Monoclinic Ge2PtSe5S from first principles

This crystal was derived from Sn2PtS6 (C2/m; itself made from SnS2 by substitution) by replacing Sn by Ge, then replacing 83.3% of the S by Se in an ordered pattern.

Our DFT code relaxed the cell in r2SCAN+rVV10, with our DFT code's soft PAW datasets, plane waves to 500 eV, Gaussian smearing of 0.1 eV. That geometry also served for the hybrid HSE06 (our DFT code). A copy was also relaxed with rVV10 (our DFT code).

Computing times, on virtual CPUs of a shared AMD EPYC server
Method | k-points | One run
r2SCAN+rVV10 (our DFT code) | 10×10×4 | 3.4 min on 2 CPUs
rVV10 (our DFT code) | 10×10×4 | 4.3 min on 1 CPU
r2SCAN-L (VASP) | 10×10×4 | not given
HISS (our DFT code) | 5×5×3 | 1.9 min on 2 CPUs
HSE06 (our DFT code) | 5×5×3 | 1.7 min on 2 CPUs
One run is the wall time to compute the 9-atom cell from scratch, at fixed geometry with those k-points, plus any analysis of its bands, orbitals and charges, which differs between methods.

Spin-orbit coupling is left out of the properties listed below, though the crystal holds Pt. The formation energy's elemental references include the S8 molecule.

Monoclinic, Cm (No. 8), with a = 13.435 Å, b = 3.612 Å, c = 8.609 Å, β = 106.7°
Se 2a (0.5214, 0, 0.316), 2a (0.1360, 0, 0.027), 2a (0.1921, 0, 0.641), 2a (0.8098, 0, 0.364), 2a (0.8588, 0, 0.971)
S 2a (0.4856, 0, 0.680)
Ge 2a (0.3291, 0, 0.165), 2a (0.6659, 0, 0.832)
Pt 2a (0.0013, 0, 0.503)

Pt has 2 S at 2.41 and 4 Se at 2.49 to 2.51 Å.

Property | r2SCAN+rVV10 | HSE06 | rVV10
Band gap (eV) | 0.57 | 0.95 | 0.00
Formation energy (eV/atom) | −0.328 | n/a | −0.236
Volume per atom (Å³) | 22.23 | n/a | 22.66
Harmonic-mean electron mass (m_e) | 0.384 | n/a | n/a
Harmonic-mean hole mass (m_e) | 0.51 | n/a | n/a

In r2SCAN+rVV10 the valence edge is mainly Se p.

At 0 K, r2SCAN+rVV10 finds no imaginary vibration at the zone centre. Its r2SCAN+rVV10 energy of mixing from Ge2PtS6 and Ge2PtSe6 in the C2/m structure is +10 meV/atom.